Crystal record: VNb2C2 (R-3m)

VNb2C2 was modelled from TaNb2C2 (R-3m) by replacing Ta by V.

The geometry is from r2SCAN (500 eV cutoff) under symmetry constraints. Values from PBEsol follow a separate relaxation.

Computing times, on virtual CPUs of a shared AMD EPYC server
Method | k-points | One run
r2SCAN | 13×13×13 | 62 s on 1 CPU
PBEsol | 13×13×13 | 42 s on 1 CPU
r2SCAN+D3(BJ)+SOC | 13×13×13 | 75 s on 2 CPUs
HSE06 | 11×11×11 | 30 s on 8 CPUs
HSE03 | 11×11×11 | 22 s on 8 CPUs
PBEsol+DMFT (w2dynamics) | 14×14×14 | not given
One run is the wall time to compute the 5-atom cell from scratch, at fixed geometry with those k-points, plus any analysis of its bands, orbitals and charges, which differs between methods. DMFT's k-points and times are for primitive cells, which can have fewer atoms, and one run covers its bands and all the iterations of its loop.

The formation energy's elemental references include diamond-cubic C. The plasma energy is the unscreened one, from the bands' slopes on the Fermi surface, which was sampled on a fine grid of its own, and not on the k-mesh. It is not the plasmon's energy, which is shifted by transitions between bands. Among metals that have been measured, Drude fits to optical data mostly come within 10% of such values for simple and noble metals. They are up to about 40% lower for transition metals and their compounds, and lower still for strongly correlated ones. The mean over directions is a root mean square. The resistivity is only the part that phonons cause in a perfect, ordered crystal, by the Boltzmann equation with harmonic phonons and no thermal expansion. In tests, half of 74 compounds measured 1.1 to 2 times r2SCAN's value, or 1.2 to 2.1 times PBEsol's, in part from their defects. A quarter measured more, carbides often several times as much, and a few about a third less than was computed. The mean over directions is the inverse of the mean conductivity, and is near a polycrystal's value.

The crystal is trigonal (R-3m). Its primitive cell in fractional coordinates:
a, b, c = 3.098, 3.098, 7.446 Å; α, β, γ = 102.01°, 102.01°, 60°
C 0.388 0.388 0.1641
C 0.612 0.612 0.8359
Nb 0.2241 0.2241 0.6724
Nb 0.7759 0.7759 0.3276
V 0 0 0

Property | r2SCAN | PBEsol
Formation energy (eV/atom) | −0.604 | −0.544
Volume per atom (Å³) | 12.02 | 11.76
Resistivity from phonons at 300 K (mean over directions), in μΩ cm | 17.9 | 17.3
Drude plasma energy (mean over directions), in eV | 4.85 | 4.73

It has no band gap in r2SCAN, and the states at the Fermi level are mainly Nb d and V d. It has none in HSE06 or HSE03 either. Dynamical mean-field theory (PBEsol+DMFT in w2dynamics; U = 3 eV and J = 0.48 eV on Nb d; U = 4.9 eV and J = 0.64 eV on V d) describes the paramagnet at 600 K. Such results depend on U and J. The paramagnet is a Fermi liquid. It has a mass enhancement of 1.1 and no large unscreened d moment.

At 0 K, r2SCAN finds no imaginary vibration in a supercell of 625 atoms.